CsMn4O8 (I4/m)

The starting structure is that of KRu4O8 (I4/m), with Ru replaced by Mn, and K replaced by Cs.

Method
VASP relaxed the atoms and the lattice in PBE+U, with PBE PAW potentials (O, Mn_pv, Cs_sv), a 520 eV cutoff, Gaussian smearing of 0.05 eV, U = 3.9 eV on Mn d and 8×8×8 k-points along the computed cell's own vectors. r2SCAN was run once at that geometry, with no U, from the same starting spins. The spins are collinear and spin–orbit coupling is left out, so no moment has an orbital part. An atom's moment is the part within a sphere round it, so the atoms' moments needn't add up to the cell's. In a test, such moments on V to Ni lay typically 0.2 to 0.4 μB from measured ordered moments. In a test, a search of spin orders like the one below ended with antiparallel spins for three in four known antiferromagnets, and with parallel ones for seven in eight ferromagnets.

Computing times, on virtual CPUs of a shared server
Method | k-points | Work | Runs | Total CPU time
PBE+U (VASP) | 8×8×8 | 1 cell of 13 atoms, relaxed | 7 | 6.9 h
r2SCAN (VASP) | 8×8×8 | 1 cell of 13 atoms, fixed geometry | 1 | 69 min
A total includes any relaxation, mostly from another method's geometry, and further runs for band edges, spin states, other properties or references, whose cells and meshes can differ.

In a metal, r2SCAN tends to overstate moments. The PBE+U formation energy is against the pure elements, each relaxed by the same method but with no U on Mn. It includes the fitted corrections of Wang et al. (2021) that the Materials Project uses: −0.687 eV for each O and −1.668 eV for each Mn. In a test on known compounds, such values lay typically 0.05 eV per atom from measured enthalpies, and over 0.18 in one case of ten. It doesn't show whether the crystal is stable against other compounds.

Results
Property | Method and value
Net spin moment of the 13-atom cell | PBE+U gives 13.00 μB, r2SCAN gives 13.00 μB
Formation energy | PBE+U gives −1.888 eV/atom
Volume | PBE+U gives 11.96 Å³ per atom

In PBE+U the state given has parallel spins, and no gap or one of under 0.1 eV. Its spins started with sizes of 5 μB on Mn. The crystal was first relaxed from a start with parallel spins, and two other patterns of signs were then tried at that geometry. The first state is the one given. The nearest other had antiparallel spins that cancel, and lay 103 meV per atom of Mn above it. An order that wasn't tried may lie lower. The relaxation kept the symmetry of the atoms and their starting spins. Any distortions of under 0.02 Å were then averaged out.

Structure
The crystal is tetragonal (I4/m). Its 13-atom cell in extended XYZ format, in Å:
13
Lattice="0 0 -3.0654 5.0353 -5.0353 -1.5327 -5.0353 -5.0353 1.5327" pbc="T T T"
O 1.684 -5.444 -3.065
O 0.408 -3.351 -1.533
O -0.408 -6.72 -1.533
O -1.684 -4.627 0
O -2.936 -6.615 -1.533
O 2.936 -3.455 -1.533
O -1.58 -2.099 0
O 1.58 -7.972 -3.065
Mn -1.53 -3.391 -1.533
Mn 1.53 -6.679 -1.533
Mn -1.644 -6.566 0
Mn 1.644 -3.505 -3.065
Cs 0 0 -1.533

Spin moments in μB, in the same order of atoms:
PBE+U: −0.14 −0.14 −0.14 −0.14 −0.19 −0.19 −0.19 −0.19 3.54 3.54 3.54 3.54 0.00
r2SCAN: −0.03 −0.03 −0.03 −0.03 −0.07 −0.07 −0.07 −0.07 3.28 3.28 3.28 3.28 0.00